Relaxed structures: InAl2P3

A uniaxial stress strained InAl2P3 along [1-100]. Positive strain is tensile. Indices refer to the conventional cell of the ordered crystal (P3m1). On the cubic axes of the simpler crystal in which Al and In aren't told apart, [1-100] is of the type <211>. The atoms and the rest of the lattice relaxed, so that the only stress is the imposed one.

InAl2P3 (P3m1), relaxed in PBE (VASP):
{"group": "P3m1", "cell": {"a": 3.995, "c": 9.807}, "sites": [["Al", "1a", 0, 0, 0.007], ["Al", "1c", "2/3", "1/3", 0.3267], ["In", "1b", "1/3", "2/3", 0.6649], ["P", "1a", 0, 0, 0.7657], ["P", "1b", "1/3", "2/3", 0.4024], ["P", "1c", "2/3", "1/3", 0.0832]]}

InAl2P3 (P3m1), relaxed in AM05 (Quantum ESPRESSO):
{"group": "P3m1", "cell": {"a": 3.972, "c": 9.741}, "sites": [["Al", "1a", 0, 0, 0.0068], ["Al", "1c", "2/3", "1/3", 0.3272], ["In", "1b", "1/3", "2/3", 0.665], ["P", "1a", 0, 0, 0.7647], ["P", "1b", "1/3", "2/3", 0.4033], ["P", "1c", "2/3", "1/3", 0.083]]}

InAl2P3 (P3m1), relaxed in LDA (SIESTA):
{"group": "P3m1", "cell": {"a": 3.949, "c": 9.683}, "sites": [["Al", "1a", 0, 0, 0.0069], ["Al", "1c", "2/3", "1/3", 0.3274], ["In", "1b", "1/3", "2/3", 0.6646], ["P", "1a", 0, 0, 0.7646], ["P", "1b", "1/3", "2/3", 0.4032], ["P", "1c", "2/3", "1/3", 0.0831]]}

InAl2P3 (P3m1), -1% uniaxial strain along [1-100], relaxed in PBE (VASP):
{"group": "Cm", "cell": {"a": 6.851, "b": 4.009, "c": 9.824, "beta": 90.26}, "sites": [["Al", "2a", 0.0004, 0, 0.0068], ["Al", "2a", 0.1669, 0.5, 0.3265], ["In", "2a", 0.3343, 0, 0.6645], ["P", "2a", 0.1662, 0.5, 0.0835], ["P", "2a", 0.3327, 0, 0.4027], ["P", "2a", 0.4996, 0.5, 0.766]]}

InAl2P3 (P3m1), -1% uniaxial strain along [1-100], relaxed in AM05 (Quantum ESPRESSO):
{"group": "Cm", "cell": {"a": 6.81, "b": 3.986, "c": 9.758, "beta": 90.27}, "sites": [["Al", "2a", 0.0005, 0, 0.0066], ["Al", "2a", 0.1669, 0.5, 0.327], ["In", "2a", 0.3343, 0, 0.6646], ["P", "2a", 0.1662, 0.5, 0.0833], ["P", "2a", 0.3326, 0, 0.4035], ["P", "2a", 0.4996, 0.5, 0.765]]}

InAl2P3 (P3m1), -1% uniaxial strain along [1-100], relaxed in LAK (VASP):
{"group": "Cm", "cell": {"a": 6.855, "b": 4.01, "c": 9.832, "beta": 90.23}, "sites": [["Al", "2a", 0.0003, 0, 0.0067], ["Al", "2a", 0.1668, 0.5, 0.326], ["In", "2a", 0.3344, 0, 0.665], ["P", "2a", 0.1661, 0.5, 0.0836], ["P", "2a", 0.3327, 0, 0.4022], ["P", "2a", 0.4997, 0.5, 0.7666]]}

InAl2P3 (P3m1), -1% uniaxial strain along [1-100], relaxed in LDA (SIESTA):
{"group": "Cm", "cell": {"a": 6.772, "b": 3.963, "c": 9.7, "beta": 90.26}, "sites": [["Al", "2a", 0.0005, 0, 0.0067], ["Al", "2a", 0.1669, 0.5, 0.3272], ["In", "2a", 0.3343, 0, 0.6643], ["P", "2a", 0.1661, 0.5, 0.0834], ["P", "2a", 0.3325, 0, 0.4034], ["P", "2a", 0.4996, 0.5, 0.7649]]}

InAl2P3 (P3m1), +1% uniaxial strain along [1-100], relaxed in PBE (VASP):
{"group": "Cm", "cell": {"a": 6.989, "b": 3.982, "c": 9.79, "beta": 90.24}, "sites": [["Al", "2a", 0.0003, 0, 0.0072], ["Al", "2a", 0.3335, 0, 0.3269], ["In", "2a", 0.1676, 0.5, 0.6653], ["P", "2a", 0.166, 0.5, 0.4022], ["P", "2a", 0.3328, 0, 0.083], ["P", "2a", 0.4997, 0.5, 0.7654]]}

InAl2P3 (P3m1), +1% uniaxial strain along [1-100], relaxed in AM05 (Quantum ESPRESSO):
{"group": "Cm", "cell": {"a": 6.948, "b": 3.958, "c": 9.723, "beta": 90.25}, "sites": [["Al", "2a", 0.0004, 0, 0.007], ["Al", "2a", 0.3336, 0, 0.3275], ["In", "2a", 0.1675, 0.5, 0.6654], ["P", "2a", 0.166, 0.5, 0.4031], ["P", "2a", 0.3329, 0, 0.0828], ["P", "2a", 0.4996, 0.5, 0.7643]]}

InAl2P3 (P3m1), +1% uniaxial strain along [1-100], relaxed in LAK (VASP):
{"group": "Cm", "cell": {"a": 6.993, "b": 3.986, "c": 9.801, "beta": 90.2}, "sites": [["Al", "2a", 0.0002, 0, 0.0069], ["Al", "2a", 0.3333, 0, 0.3263], ["In", "2a", 0.1679, 0.5, 0.666], ["P", "2a", 0.166, 0.5, 0.4019], ["P", "2a", 0.3328, 0, 0.0829], ["P", "2a", 0.4998, 0.5, 0.766]]}

InAl2P3 (P3m1), +1% uniaxial strain along [1-100], relaxed in LDA (SIESTA):
{"group": "Cm", "cell": {"a": 6.909, "b": 3.936, "c": 9.665, "beta": 90.25}, "sites": [["Al", "2a", 0.0004, 0, 0.0072], ["Al", "2a", 0.3335, 0, 0.3277], ["In", "2a", 0.1676, 0.5, 0.665], ["P", "2a", 0.1659, 0.5, 0.403], ["P", "2a", 0.3328, 0, 0.0829], ["P", "2a", 0.4996, 0.5, 0.7643]]}

InAl2P3 (P3m1), +2% uniaxial strain along [1-100], relaxed in PBE (VASP):
{"group": "Cm", "cell": {"a": 7.058, "b": 3.97, "c": 9.772, "beta": 90.47}, "sites": [["Al", "2a", 0.0006, 0, 0.0074], ["Al", "2a", 0.3336, 0, 0.3271], ["In", "2a", 0.1685, 0.5, 0.6657], ["P", "2a", 0.1655, 0.5, 0.402], ["P", "2a", 0.3324, 0, 0.0827], ["P", "2a", 0.4993, 0.5, 0.7651]]}

InAl2P3 (P3m1), +2% uniaxial strain along [1-100], relaxed in AM05 (Quantum ESPRESSO):
{"group": "Cm", "cell": {"a": 7.017, "b": 3.946, "c": 9.704, "beta": 90.48}, "sites": [["Al", "2a", 0.0008, 0, 0.0072], ["Al", "2a", 0.3337, 0, 0.3277], ["In", "2a", 0.1684, 0.5, 0.6657], ["P", "2a", 0.1654, 0.5, 0.4028], ["P", "2a", 0.3324, 0, 0.0825], ["P", "2a", 0.4992, 0.5, 0.764]]}

InAl2P3 (P3m1), +2% uniaxial strain along [1-100], relaxed in LAK (VASP):
{"group": "Cm", "cell": {"a": 7.062, "b": 3.974, "c": 9.785, "beta": 90.42}, "sites": [["Al", "2a", 0.0004, 0, 0.007], ["Al", "2a", 0.3337, 0, 0.3264], ["In", "2a", 0.1685, 0.5, 0.6665], ["P", "2a", 0.1657, 0.5, 0.4017], ["P", "2a", 0.3325, 0, 0.0827], ["P", "2a", 0.4992, 0.5, 0.7657]]}

InAl2P3 (P3m1), +2% uniaxial strain along [1-100], relaxed in LDA (SIESTA):
{"group": "Cm", "cell": {"a": 6.977, "b": 3.923, "c": 9.646, "beta": 90.48}, "sites": [["Al", "2a", 0.0008, 0, 0.0074], ["Al", "2a", 0.3337, 0, 0.3279], ["In", "2a", 0.1685, 0.5, 0.6654], ["P", "2a", 0.1653, 0.5, 0.4027], ["P", "2a", 0.3324, 0, 0.0826], ["P", "2a", 0.4993, 0.5, 0.764]]}

InAl2P3 (P3m1), +2% uniaxial strain along [1-100], other dimensions held, relaxed in PBE (VASP):
{"group": "Cm", "cell": {"a": 7.058, "b": 3.995, "c": 9.807, "beta": 90.0}, "sites": [["Al", "2a", 0.0006, 0, 0.9928], ["Al", "2a", 0.3334, 0, 0.673], ["In", "2a", 0.1686, 0.5, 0.3342], ["P", "2a", 0.1654, 0.5, 0.5979], ["P", "2a", 0.3326, 0, 0.9172], ["P", "2a", 0.4994, 0.5, 0.2349]]}

InAl2P3 (P3m1), +2% uniaxial strain along [1-100], other dimensions held, relaxed in AM05 (Quantum ESPRESSO):
{"group": "Cm", "cell": {"a": 7.017, "b": 3.972, "c": 9.741, "beta": 90.0}, "sites": [["Al", "2a", 0.0008, 0, 0.993], ["Al", "2a", 0.3335, 0, 0.6724], ["In", "2a", 0.1685, 0.5, 0.3342], ["P", "2a", 0.1653, 0.5, 0.597], ["P", "2a", 0.3325, 0, 0.9174], ["P", "2a", 0.4994, 0.5, 0.236]]}

InAl2P3 (P3m1), +2% uniaxial strain along [1-100], other dimensions held, relaxed in LAK (VASP):
{"group": "Cm", "cell": {"a": 7.062, "b": 3.998, "c": 9.817, "beta": 90.0}, "sites": [["Al", "2a", 0.0008, 0, 0.9932], ["Al", "2a", 0.3337, 0, 0.6737], ["In", "2a", 0.1679, 0.5, 0.3334], ["P", "2a", 0.1658, 0.5, 0.5982], ["P", "2a", 0.3329, 0, 0.9173], ["P", "2a", 0.4989, 0.5, 0.2343]]}

InAl2P3 (P3m1), +2% uniaxial strain along [1-100], other dimensions held, relaxed in LDA (SIESTA):
{"group": "Cm", "cell": {"a": 6.977, "b": 3.949, "c": 9.683, "beta": 90.0}, "sites": [["Al", "2a", 0.0008, 0, 0.9928], ["Al", "2a", 0.3335, 0, 0.6722], ["In", "2a", 0.1685, 0.5, 0.3345], ["P", "2a", 0.1653, 0.5, 0.5971], ["P", "2a", 0.3325, 0, 0.9174], ["P", "2a", 0.4994, 0.5, 0.2361]]}
